Relaxed structures: WMoO6

In WMoO6 at 7.5 GPa, every Mo atom was replaced by S or Cr. Each began in the structure of WMoO6, and the atoms and the lattice relaxed at 7.5 GPa within its symmetry.

WSO6 (I4/mmm), at 7.5 GPa, relaxed in PBEsol (VASP):
{"group": "I4/mmm", "cell": {"a": 4.913, "c": 14.082}, "sites": [["O", "2a", 0, 0, 0], ["O", "2b", 0, 0, 0.5], ["O", "4e", 0, 0, 0.2377], ["O", "16m", 0.2298, 0.2298, 0.1229], ["S", "4e", 0, 0, 0.1191], ["W", "4e", 0, 0, 0.3695]]}

WCrO6 (I4/mmm), at 7.5 GPa, relaxed in PBEsol (VASP) (doubtful):
{"group": "I4/mmm", "cell": {"a": 5.153, "c": 14.758}, "sites": [["Cr", "4e", 0, 0, 0.1169], ["O", "2a", 0, 0, 0], ["O", "2b", 0, 0, 0.5], ["O", "4e", 0, 0, 0.2478], ["O", "16m", 0.2396, 0.2396, 0.1244], ["W", "4e", 0, 0, 0.3697]]}
